Relaxed structures: AlBN2

In AlBN2, every Al atom was replaced by Sc, Ga or In. Each began in the structure of AlBN2, and the atoms and the lattice relaxed within its symmetry.

AlBN2 (Aem2), unstable to distortion according to a learned potential, relaxed in r2SCAN+rVV10 (VASP):
{"group": "Aem2", "cell": {"a": 5.783, "b": 5.923, "c": 4.712}, "sites": [["Al", "4c", 0.3578, 0.25, 0.744], ["B", "4c", 0.1107, 0.25, 0.2436], ["N", "4c", 0.0891, 0.25, 0.5539], ["N", "4c", 0.3458, 0.25, 0.1252]]}

AlBN2 (Aem2), unstable to distortion according to a learned potential, relaxed in rev-vdW-DF2 (VASP):
{"group": "Aem2", "cell": {"a": 5.816, "b": 5.886, "c": 4.732}, "sites": [["Al", "4c", 0.3577, 0.25, 0.7435], ["B", "4c", 0.1103, 0.25, 0.2438], ["N", "4c", 0.0884, 0.25, 0.5535], ["N", "4c", 0.345, 0.25, 0.1258]]}

ScBN2 (Aem2), unstable to distortion according to a learned potential, relaxed in rev-vdW-DF2 (VASP):
{"group": "Aem2", "cell": {"a": 6.661, "b": 4.973, "c": 4.675}, "sites": [["B", "4c", 0.1053, 0.25, 0.2369], ["N", "4c", 0.0604, 0.25, 0.536], ["N", "4c", 0.3327, 0.25, 0.1818], ["Sc", "4c", 0.34, 0.25, 0.7118]]}

GaBN2 (Aem2), unstable to distortion according to a learned potential, relaxed in rev-vdW-DF2 (VASP):
{"group": "Aem2", "cell": {"a": 5.828, "b": 6.211, "c": 4.817}, "sites": [["B", "4c", 0.11, 0.25, 0.2448], ["Ga", "4c", 0.3571, 0.25, 0.745], ["N", "4c", 0.085, 0.25, 0.5503], ["N", "4c", 0.3402, 0.25, 0.1264]]}

InBN2 (Aem2), unstable to distortion according to a learned potential, relaxed in rev-vdW-DF2 (VASP):
{"group": "Aem2", "cell": {"a": 6.394, "b": 5.821, "c": 4.92}, "sites": [["B", "4c", 0.104, 0.25, 0.2417], ["In", "4c", 0.3432, 0.25, 0.7316], ["N", "4c", 0.061, 0.25, 0.5353], ["N", "4c", 0.3274, 0.25, 0.158]]}

ScBN2 (Aem2), held on the lattice of AlBN2, relaxed in r2SCAN+rVV10 (VASP):
{"group": "Aem2", "cell": {"a": 5.783, "b": 5.923, "c": 4.712}, "sites": [["B", "4c", 0.1226, 0.25, 0.2278], ["N", "4c", 0.0205, 0.25, 0.4917], ["N", "4c", 0.3614, 0.25, 0.1976], ["Sc", "4c", 0.307, 0.25, 0.7496]]}

ScBN2 (Aem2), held on the lattice of AlBN2, relaxed in rev-vdW-DF2 (VASP):
{"group": "Aem2", "cell": {"a": 5.816, "b": 5.886, "c": 4.732}, "sites": [["B", "4c", 0.1222, 0.25, 0.2275], ["N", "4c", 0.0224, 0.25, 0.4929], ["N", "4c", 0.3612, 0.25, 0.1957], ["Sc", "4c", 0.308, 0.25, 0.7505]]}
